Relaxed structures: AgCuIn2S4

The Cu and In atoms of AgCuIn2S4 were arranged in different patterns on the sites that they share. All patterns used one cell of 16 atoms with 6 of these sites, and the atoms and the lattice relaxed.

AgCuIn2S4 (Fmm2), relaxed in r2SCAN (VASP):
{"group": "Fmm2", "cell": {"a": 8.032, "b": 8.032, "c": 11.287}, "sites": [["Ag", "4a", 0, 0, 0.0002], ["Cu", "4a", 0, 0, 0.4998], ["In", "8b", 0.25, 0.25, 0.25], ["S", "8c", 0, 0.2317, 0.6196], ["S", "8d", 0.2319, 0, 0.3804]]}

AgCuIn2S4 (Fmm2), relaxed in PBEsol (VASP):
{"group": "Fmm2", "cell": {"a": 7.982, "b": 7.983, "c": 11.162}, "sites": [["Ag", "4a", 0, 0, 0.9998], ["Cu", "4a", 0, 0, 0.5002], ["In", "8b", 0.25, 0.25, 0.25], ["S", "8c", 0, 0.2331, 0.6171], ["S", "8d", 0.2328, 0, 0.3829]]}

AgCuIn2S4 (C2), relaxed in r2SCAN (VASP):
{"group": "C2", "cell": {"a": 8.02, "b": 11.349, "c": 5.671, "beta": 134.99}, "sites": [["Ag", "2a", 0, 0, 0], ["Cu", "2b", 0, 0.7502, 0.5], ["In", "2a", 0, 0.5, 0], ["In", "2b", 0, 0.2499, 0.5], ["S", "4c", 0.232, 0.633, 0.9733], ["S", "4c", 0.2413, 0.8669, 0.5092]]}

AgCuIn2S4 (C2), relaxed in PBEsol (VASP):
{"group": "C2", "cell": {"a": 7.943, "b": 11.286, "c": 5.616, "beta": 134.99}, "sites": [["Ag", "2a", 0, 0.9999, 0], ["Cu", "2b", 0, 0.75, 0.5], ["In", "2a", 0, 0.5, 0], ["In", "2b", 0, 0.25, 0.5], ["S", "4c", 0.233, 0.6326, 0.4971], ["S", "4c", 0.236, 0.8674, 0.969]]}

AgCuIn2S4 (Ama2), relaxed in r2SCAN (VASP):
{"group": "Ama2", "cell": {"a": 8.023, "b": 8.021, "c": 11.337}, "sites": [["Ag", "4b", 0.25, 0.2822, 0.7534], ["Cu", "4a", 0, 0, 0.0073], ["In", "4a", 0, 0, 0.4927], ["In", "4b", 0.25, 0.2272, 0.2484], ["S", "4b", 0.25, 0.0001, 0.6289], ["S", "4b", 0.25, 0.0066, 0.1032], ["S", "8c", 0.0056, 0.2657, 0.383]]}

AgCuIn2S4 (Ama2), relaxed in PBEsol (VASP):
{"group": "Ama2", "cell": {"a": 7.94, "b": 7.935, "c": 11.272}, "sites": [["Ag", "4b", 0.25, 0.2816, 0.7535], ["Cu", "4a", 0, 0, 0.006], ["In", "4a", 0, 0, 0.4931], ["In", "4b", 0.25, 0.2258, 0.2486], ["S", "4b", 0.25, 0.0031, 0.1024], ["S", "4b", 0.25, 0.0034, 0.6312], ["S", "8c", 0.0024, 0.268, 0.3826]]}

AgCuIn2S4 (P1), relaxed in PBEsol (VASP):
16
Lattice="-2.8254 -2.8133 -5.5945 -2.8209 -2.8204 5.5958 -5.6462 5.6335 -0.0059" pbc="T T T"
Ag -8.371 2.802 -5.435
In -5.552 -2.807 -2.797
Cu -5.737 2.833 -2.814
In -8.482 0.138 -2.672
S -7.047 1.63 -1.411
S -4.113 -1.501 -1.283
Ag -5.789 -0.05 -0.148
In -8.489 -2.687 0.004
Cu -8.453 2.729 -0.034
S -7.17 4.101 1.287
S -9.632 1.424 1.373
S -4.279 1.406 1.382
S -7.142 -1.322 1.535
In -5.617 -2.96 2.669
S -7.168 1.322 4.076
S -4.238 -1.426 4.221
